Crystal record: SrRu2FeSn6 (Cmcm)

The starting structure is that of BaRu3Sn6 (Cmcm), with the Ru on one of its sites replaced by Fe, and Ba replaced by Sr.

Method
VASP relaxed the atoms and the lattice in PBE, with PBE PAW potentials (Fe_pv, Sr_sv, Ru_pv, Sn_d), a 520 eV cutoff, Gaussian smearing of 0.1 eV and 4×4×6 k-points along the computed cell's own vectors. The spins are collinear and spin–orbit coupling is left out, so no moment has an orbital part. An atom's moment is the part within a sphere round it, so the atoms' moments needn't add up to the cell's. In a test, such moments on V to Ni lay typically 0.2 to 0.4 μB from measured ordered moments. In a test, a search of spin orders like the one below ended with antiparallel spins for three in four known antiferromagnets, and with parallel ones for seven in eight ferromagnets.

Computing times, on virtual CPUs of a shared server
Method | k-points | Work | Runs | Total CPU time
PBE (VASP) | 4×4×6 | 1 cell of 20 atoms, relaxed | 5 | 11 h
A total includes any relaxation, mostly from another method's geometry, and further runs for band edges, spin states, other properties or references, whose cells and meshes can differ.

The PBE formation energy is against the pure elements, each relaxed by the same method, and has no fitted corrections. In a test on known compounds, such values lay typically 0.05 eV per atom from measured enthalpies, and over 0.18 in one case of ten. It doesn't show whether the crystal is stable against other compounds.

Results
Net spin moment of the 20-atom cell: PBE gives 2.47 μB
Formation energy: PBE gives −0.202 eV/atom
Volume: PBE gives 23.13 Å³ per atom

In PBE the state given has parallel spins, and no gap or one of under 0.1 eV. Its spins started with sizes of 3 μB on Fe. The crystal was first relaxed from a start with parallel spins, and one other pattern of signs was then tried at that geometry. The first state is the one given. The other had antiparallel spins that cancel, and lay 19 meV per atom of Fe above it. An order that wasn't tried may lie lower. The relaxation kept the symmetry of the atoms and their starting spins. Any distortions of under 0.02 Å were then averaged out.

Structure
The crystal is orthorhombic (Cmcm). Its 20-atom cell in fractional coordinates:
a, b, c = 13.613, 13.613, 4.379 Å; α, β, γ = 90°, 90°, 145.24°
Fe 0.9669 0.0331 0.75
Fe 0.0331 0.9669 0.25
Sr 0.412 0.588 0.75
Sr 0.588 0.412 0.25
Ru 0.5973 0.0276 0.75
Ru 0.0276 0.5973 0.25
Ru 0.4027 0.9724 0.25
Ru 0.9724 0.4027 0.75
Sn 0.8693 0.1307 0.75
Sn 0.1307 0.8693 0.25
Sn 0.2444 0.1483 0.75
Sn 0.1483 0.2444 0.25
Sn 0.7556 0.8517 0.25
Sn 0.8517 0.7556 0.75
Sn 0.2487 0.7513 0.75
Sn 0.7513 0.2487 0.25
Sn 0.4805 0.1366 0.75
Sn 0.1366 0.4805 0.25
Sn 0.5195 0.8634 0.25
Sn 0.8634 0.5195 0.75

Spin moments in μB, in the same order of atoms:
PBE: 1.48 1.48 −0.02 −0.02 0.03 0.03 0.03 0.03 −0.04 −0.04 −0.06 −0.06 −0.06 −0.06 0.00 0.00 0.00 0.00 0.00 0.00